In3BSb4 (P-43m)

In3BSb4 was modelled from In3GaSb4 (P-43m; itself made from InSb by substitution) by replacing Ga by B.

The geometry is from PBEsol (VASP, 520 eV cutoff) under symmetry constraints. Values from the machine-learned potential PET-OMAD-S and LDA (ABINIT) follow a separate relaxation.

Computing times, on virtual CPUs of a shared Intel Xeon server
Method | k-points | One run
PBEsol (VASP) | 6×6×6 | not given
LDA (ABINIT) | 6×6×6 | 3.9 min on 16 CPUs
SCAN (VASP) | 6×6×6 | not given
PET-OMAD-S | n/a | under 1 s on 1 CPU
One run is the wall time to compute the 8-atom cell from scratch, at fixed geometry with those k-points, plus any analysis of its bands, orbitals and charges, which differs between methods.

The thermal expansion is from quasi-harmonic theory to first order, for the perfect crystal. Against 85 measured crystals, PBEsol's mean coefficient was typically 8% off in insulators and 12% in metals, mostly too low, and one time in ten a quarter off or more. The phonons were computed in supercells, with k-meshes of their own and a smearing of 0.3 eV. The learned potential's expansion is only a rough guide: typically 10% off PBEsol's, and at times a third or more. A metal's electrons add a small part, which the learned potential leaves out. The heat capacity is that of harmonic phonons and any free electrons at the static lattice, with the work of expansion. Against 97 measured crystals, PBEsol's heat capacity was typically 1.5% off, and one time in ten 5% or more.

Cubic, P-43m (No. 215), with a = 6.198 Å
B 1b (1/2, 1/2, 1/2)
In 3d (0, 0, 1/2)
Sb 4e (0.281, 0.281, 0.281)

At 0 K, PBEsol finds no imaginary vibration at the zone centre. In PBEsol it is unstable against its elements.

Method | Formation energy (eV/atom) | Volume per atom (Å³) | Mean linear thermal expansion coefficient at 300 K (10⁻⁶/K) | Heat capacity at constant pressure at 300 K (J/(K·mol of atoms))
PBEsol | 0.170 | 29.76 | 5.70 | 23.5
PET-OMAD-S | 0.147 | 29.57 | 6.79 | 23.4
LDA | n/a | 28.82 | n/a | n/a

It has no band gap in PBEsol, and the states at the Fermi level are mainly Sb p and In p.